Relaxed structures: Ga5As4Sb

In Ga5As4Sb, every As atom was replaced by N or P. Each began in the structure of Ga5As4Sb, and the atoms and the lattice relaxed within its symmetry.

Ga5As4Sb (Cm), relaxed in HSE06:
{"group": "Cm", "cell": {"a": 13.534, "b": 4.087, "c": 9.998, "beta": 119.54}, "sites": [["As", "2a", 0.1023, 0.5, 0.1585], ["As", "2a", 0.1972, 0, 0.547], ["As", "2a", 0.3033, 0.5, 0.953], ["As", "2a", 0.3966, 0, 0.3414], ["Ga", "2a", 0.0029, 0, 0.0151], ["Ga", "2a", 0.098, 0.5, 0.4027], ["Ga", "2a", 0.2108, 0, 0.8023], ["Ga", "2a", 0.2978, 0.5, 0.1968], ["Ga", "2a", 0.3904, 0, 0.5829], ["Sb", "2a", 0.0007, 0, 0.7504]]}

Ga5N4Sb (Cm), relaxed in PBEsol:
{"group": "Cm", "cell": {"a": 11.33, "b": 3.339, "c": 8.425, "beta": 119.87}, "sites": [["Ga", "2a", 0.016, 0, 0.0636], ["Ga", "2a", 0.0882, 0.5, 0.4106], ["Ga", "2a", 0.2472, 0, 0.8111], ["Ga", "2a", 0.2911, 0.5, 0.1817], ["Ga", "2a", 0.3495, 0, 0.5182], ["N", "2a", 0.1124, 0.5, 0.1895], ["N", "2a", 0.1858, 0, 0.54], ["N", "2a", 0.3182, 0.5, 0.9643], ["N", "2a", 0.3853, 0, 0.315], ["Sb", "2a", 0.0063, 0, 0.7558]]}

Ga5N4Sb (Cm), relaxed in HSE06:
{"group": "Cm", "cell": {"a": 11.352, "b": 3.344, "c": 8.431, "beta": 119.92}, "sites": [["Ga", "2a", 0.0157, 0, 0.063], ["Ga", "2a", 0.0886, 0.5, 0.4102], ["Ga", "2a", 0.2462, 0, 0.8112], ["Ga", "2a", 0.2919, 0.5, 0.1825], ["Ga", "2a", 0.3497, 0, 0.5189], ["N", "2a", 0.1121, 0.5, 0.1887], ["N", "2a", 0.1861, 0, 0.5398], ["N", "2a", 0.3184, 0.5, 0.9646], ["N", "2a", 0.3854, 0, 0.3159], ["Sb", "2a", 0.006, 0, 0.7553]]}

Ga5P4Sb (Cm), held on the lattice of Ga5As4Sb, relaxed in r2SCAN:
{"group": "Cm", "cell": {"a": 13.502, "b": 4.078, "c": 9.974, "beta": 119.56}, "sites": [["Ga", "2a", 0.1145, 0.5, 0.4251], ["Ga", "2a", 0.2026, 0, 0.804], ["Ga", "2a", 0.2845, 0.5, 0.1967], ["Ga", "2a", 0.4026, 0, 0.597], ["Ga", "2a", 0.4963, 0.5, 0.9781], ["P", "2a", 0.1047, 0.5, 0.6613], ["P", "2a", 0.1947, 0, 0.0451], ["P", "2a", 0.3035, 0.5, 0.4541], ["P", "2a", 0.397, 0, 0.8381], ["Sb", "2a", 0.4996, 0.5, 0.2502]]}

Ga5P4Sb (Cm), held on the lattice of Ga5As4Sb, relaxed in PBEsol:
{"group": "Cm", "cell": {"a": 13.476, "b": 4.072, "c": 9.955, "beta": 119.57}, "sites": [["Ga", "2a", 0.1148, 0.5, 0.4256], ["Ga", "2a", 0.2027, 0, 0.8041], ["Ga", "2a", 0.2842, 0.5, 0.1967], ["Ga", "2a", 0.4026, 0, 0.5968], ["Ga", "2a", 0.4962, 0.5, 0.9777], ["P", "2a", 0.1048, 0.5, 0.6617], ["P", "2a", 0.1948, 0, 0.0452], ["P", "2a", 0.3037, 0.5, 0.4541], ["P", "2a", 0.3969, 0, 0.838], ["Sb", "2a", 0.4995, 0.5, 0.2501]]}

Ga5P4Sb (Cm), held on the lattice of Ga5As4Sb, relaxed in HSE06:
{"group": "Cm", "cell": {"a": 13.534, "b": 4.087, "c": 9.998, "beta": 119.54}, "sites": [["Ga", "2a", 0.1143, 0.5, 0.4248], ["Ga", "2a", 0.2025, 0, 0.8039], ["Ga", "2a", 0.2847, 0.5, 0.1968], ["Ga", "2a", 0.4025, 0, 0.5971], ["Ga", "2a", 0.4964, 0.5, 0.9785], ["P", "2a", 0.1046, 0.5, 0.6611], ["P", "2a", 0.1948, 0, 0.0452], ["P", "2a", 0.3035, 0.5, 0.4541], ["P", "2a", 0.397, 0, 0.8384], ["Sb", "2a", 0.4995, 0.5, 0.2502]]}
